Relaxed structures: SnSi5C6

In SnSi5C6, one Si atom in 15 (site 1 of 5) was replaced by B or P. All runs used one cell of 36 atoms, in which the atoms and the lattice relaxed.

B substituting for Si (site 1 of 5) in SnSi5C6 (P3m1), 1 in 15, relaxed in PBE (GPAW):
{"group": "P31m", "cell": {"a": 5.455, "c": 15.657}, "sites": [["B", "1a", 0, 0, 0.8183], ["C", "1a", 0, 0, 0.0602], ["C", "1a", 0, 0, 0.7082], ["C", "2b", "1/3", "2/3", 0.0584], ["C", "2b", "1/3", "2/3", 0.6995], ["C", "3c", 0, 0.3096, 0.8538], ["C", "3c", 0, 0.3335, 0.3788], ["C", "3c", 0, 0.6664, 0.2176], ["C", "3c", 0, 0.6681, 0.5408], ["Si", "1a", 0, 0, 0.1786], ["Si", "2b", "1/3", "2/3", 0.1778], ["Si", "2b", "1/3", "2/3", 0.8195], ["Si", "3c", 0, 0.3336, 0.5014], ["Si", "3c", 0, 0.6664, 0.3398], ["Si", "3c", 0, 0.6716, 0.6631], ["Sn", "3c", 0, 0.3303, 0.9924]]}
